Crystal record: Ba5As3H (P63/mcm)

This crystal was derived from Sr5As3H (P63/mcm) by replacing Sr by Ba.

How was it computed?
The geometry is from PBEsol (VASP, 520 eV cutoff) under symmetry constraints. Single-point runs followed with the hybrid HSE06@PBE (GPAW). Values from the machine-learned potential PET-OMAD-S follow a separate relaxation.

Computing times, on virtual CPUs of a shared server
Method | k-points | One run
PBEsol (VASP) | 4×4×4 | not given
HSE06@PBE (GPAW) | 2×2×3 | 2.8 min on 6 CPUs
PET-OMAD-S | n/a | under 1 s on 1 CPU
One run is the wall time to compute the 18-atom cell from scratch, at fixed geometry with those k-points, plus any analysis of its bands, orbitals and charges, which differs between methods.

The HSE06@PBE k-mesh misses a band edge, which was reached by a step of 0.12 eV along the PBEsol bands.

Where are the atoms?
data_Ba5As3H
_symmetry_space_group_name_H-M 'P63/mcm'
_symmetry_Int_Tables_number 193
_cell_length_a 9.397
_cell_length_b 9.397
_cell_length_c 7.462
_cell_angle_alpha 90
_cell_angle_beta 90
_cell_angle_gamma 120
loop_
_atom_site_label
_atom_site_fract_x
_atom_site_fract_y
_atom_site_fract_z
H1 0 0 0
As1 0 0.605 0.25
Ba1 0 0.2497 0.25
Ba2 0.3333 0.6667 0

What does the calculation predict?
Property | Method and value
Band gap (eV) | PBEsol gives 0.42, HSE06@PBE gives 1.10
Formation energy (eV/atom) | PBEsol gives −1.008, PET-OMAD-S gives −1.005
Volume per atom (Å³) | PBEsol gives 31.70, PET-OMAD-S gives 31.29
Harmonic-mean hole mass (m_e) | PBEsol gives 0.19

In PBEsol the gap is direct; the valence edge is mainly As p; the conduction edge is mainly Ba d.

What is known of its stability?
At 0 K, PET-OMAD-S finds a vibration that is very soft or unstable.